Relaxed structures: PdCoOS

A uniaxial stress strained PdCoOS along [0001]. Positive strain is tensile. The atoms and the rest of the lattice relaxed, so that the only stress is the imposed one.

PdCoOS (R3m), -2.4% uniaxial strain along [0001], relaxed in PBEsol (VASP):
{"group": "R3m", "cell": {"a": 3.049, "c": 18.612}, "sites": [["Co", "3a", 0, 0, 0.5055], ["O", "3a", 0, 0, 0.8892], ["Pd", "3a", 0, 0, 0.9942], ["S", "3a", 0, 0, 0.1112]]}

PdCoOS (R3m), -1.2% uniaxial strain along [0001], relaxed in PBEsol (VASP):
{"group": "R3m", "cell": {"a": 3.033, "c": 18.841}, "sites": [["Co", "3a", 0, 0, 0.5053], ["O", "3a", 0, 0, 0.8898], ["Pd", "3a", 0, 0, 0.9942], ["S", "3a", 0, 0, 0.1107]]}

PdCoOS (R3m), +1.2% uniaxial strain along [0001], relaxed in PBEsol (VASP):
{"group": "R3m", "cell": {"a": 3.003, "c": 19.298}, "sites": [["Co", "3a", 0, 0, 0.4948], ["O", "3a", 0, 0, 0.1092], ["Pd", "3a", 0, 0, 0.0058], ["S", "3a", 0, 0, 0.8902]]}

PdCoOS (R3m), +2.4% uniaxial strain along [0001], relaxed in PBEsol (VASP):
{"group": "R3m", "cell": {"a": 2.99, "c": 19.527}, "sites": [["Co", "3a", 0, 0, 0.4948], ["O", "3a", 0, 0, 0.1088], ["Pd", "3a", 0, 0, 0.0059], ["S", "3a", 0, 0, 0.8905]]}

PdCoOS (R3m), +2.4% uniaxial strain along [0001], other dimensions held, relaxed in PBEsol (VASP):
{"group": "R3m", "cell": {"a": 3.017, "c": 19.527}, "sites": [["Co", "3a", 0, 0, 0.4948], ["O", "3a", 0, 0, 0.1091], ["Pd", "3a", 0, 0, 0.0059], ["S", "3a", 0, 0, 0.8901]]}
